Orthorhombic FeNi4Pt from first principles

This crystal was modelled from FeCo4Pt (Amm2; itself made from Co by substitution) by replacing Co by Ni.

How was it computed?
The geometry is from PBEsol (VASP, 450 eV cutoff) under symmetry constraints. Single-point runs followed with GAM (VASP). Values from the machine-learned potential PET-OMat-S follow a separate relaxation.

Computing times, on virtual CPUs of a shared Intel Xeon server
Method | k-points | One run
PBEsol (VASP) | 10×11×11 | not given
GAM (VASP) | 10×11×11 | not given
PET-OMat-S | n/a | under 1 s on 1 CPU
PBEsol+DMFT (w2dynamics) | 12×12×12 | 17 min on 16 CPUs
One run is the wall time to compute the 6-atom cell from scratch, at fixed geometry with those k-points, plus any analysis of its bands, orbitals and charges, which differs between methods. DMFT's k-points and times are for primitive cells, which can have fewer atoms, and one run covers its bands and all the iterations of its loop.

GAM is a nonseparable gradient functional of the Minnesota family, made for molecules, including those with transition metals. The density of states is a broadened average over interpolated bands, and can be 20% or more from the value at the Fermi level itself. Bulk FeNi4Pt (FeNi4Pt) was computed with parallel spins. At its relaxed geometry under PBEsol, one antiparallel start ends about 25 meV per magnetic atom higher, and no other order was tried.

What does the calculation predict?
Property | PBEsol | PET-OMat-S | GAM
Formation energy (eV/atom) | −0.107 | −0.118 | n/a
Spin moment per atom (μB) | 0.94 | n/a | 1.02
Volume per atom (Å³) | 11.38 | 11.82 | n/a
Bulk modulus (GPa) | n/a | 183 | n/a
Density of states within 0.4 eV of E_F (states/eV per atom) | 1.02 | n/a | 0.93

It has no band gap in PBEsol, and the states at the Fermi level are mainly Ni d. Dynamical mean-field theory (PBEsol+DMFT in w2dynamics; U = 6.6 eV and J = 0.82 eV on Fe d; U = 8.5 eV and J = 0.93 eV on Ni d) describes the paramagnet at 600 K. Such results depend on U and J. The paramagnet is a bad metal, in which d electrons of Fe scatter too strongly to form quasiparticles, so it has no mass enhancement. It has unscreened d moments of up to 2.6 μB.

What is known of its stability?
At 0 K, PET-OMat-S finds no imaginary vibration in a supercell of 48 atoms.

Where are the atoms?
The crystal is orthorhombic, Amm2 (No. 38), with a = 3.581 Å, b = 3.580 Å, c = 10.652 Å. Its sites are Fe 2a (0, 0, 0.0052); Ni 2a (0, 0, 0.3370), 2a (0, 0, 0.6599), 2b (1/2, 0, 0.5035), 2b (1/2, 0, 0.1623); Pt 2b (1/2, 0, 0.8321).